Computed properties of CaZrPt6B (P4mm)

The starting structure is that of Er2Pd6B (P4/mmm), with Pd replaced by Pt and Er replaced by equal parts of Ca and Zr in one ordered arrangement.

Method
Structure relaxed by PBEsol in the program VASP. Relaxed separately: the machine-learned potential PET-OMat-S.

Computing times, on virtual CPUs of a shared server
Method | k-points | One run
PBEsol (VASP) | 7×7×3 | 1.8 min on 1 CPU
LAK (VASP) | 7×7×3 | 6.4 min on 2 CPUs
PET-OMat-S | n/a | under 1 s on 1 CPU
One run is the wall time to compute the 9-atom cell from scratch, at fixed geometry with those k-points, plus any analysis of its bands, orbitals and charges, which differs between methods.

The density of states is a broadened average over interpolated bands, and can be 20% or more from the value at the Fermi level itself.

Structure
The crystal is tetragonal (P4mm). Its primitive cell in JSON:
{"lattice_angstrom": [[3.9903, 0.0, 0.0], [0.0, -3.9903, 0.0], [0.0, 0.0, -8.8693]], "species": ["B", "Ca", "Zr", "Pt", "Pt", "Pt", "Pt", "Pt", "Pt"], "fractional": [[0.5, 0.5, 0.0672], [0.0, 0.0, 0.2345], [0.0, 0.0, 0.7278], [0.5, 0.5, 0.2946], [0.5, 0.5, 0.7319], [0.5, 0.0, 0.9606], [0.5, 0.0, 0.5114], [0.0, 0.5, 0.9606], [0.0, 0.5, 0.5114]]}

Properties
Property | PBEsol | PET-OMat-S
Formation energy (eV/atom) | −0.850 | −0.846
Volume per atom (Å³) | 15.69 | 16.31
Density of states at E_F (states/eV per atom) | 0.28 | n/a

It has no band gap in PBEsol.

Stability
At 0 K, PET-OMat-S finds almost no stiffness against one strain.